Relaxed structures: Mn2SSe

In Mn2SSe, the spins of the Mn atoms were started parallel, alternating in sign from one plane of Mn to the next, or absent. Indices refer to the conventional cell of the ordered crystal (R-3m). On the cubic axes of the simpler crystal in which S and Se aren't told apart, (0001) is of the type {111} and (10-10) is of the type {211}. The atoms, the lattice and the sizes of the moments relaxed in each state.

Mn2SSe (R-3m), spins ferromagnetic, relaxed in PBE:
{"group": "R-3m", "cell": {"a": 3.689, "c": 18.157}, "sites": [["Mn", "6c", 0, 0, 0.2445], ["S", "3b", 0, 0, 0.5], ["Se", "3a", 0, 0, 0]]}

Mn2SSe (R-3m), spins alternating (0001) planes, relaxed in PBE:
{"group": "R-3m", "cell": {"a": 3.725, "c": 18.123}, "sites": [["Mn", "6c", 0, 0, 0.2564], ["S", "3a", 0, 0, 0], ["Se", "3b", 0, 0, 0.5]]}

Mn2SSe (started in R-3m), spins alternating (10-10) planes, relaxed in PBE:
{"group": "C2/m", "cell": {"a": 6.427, "b": 3.717, "c": 6.427, "beta": 109.2}, "sites": [["Mn", "4i", 0.2471, 0.5, 0.7313], ["S", "2c", 0, 0, 0.5], ["Se", "2b", 0, 0.5, 0]]}

Mn2SSe (R-3m), no spin, relaxed in PBE:
{"group": "R-3m", "cell": {"a": 3.437, "c": 16.511}, "sites": [["Mn", "6c", 0, 0, 0.2214], ["S", "3b", 0, 0, 0.5], ["Se", "3a", 0, 0, 0]]}
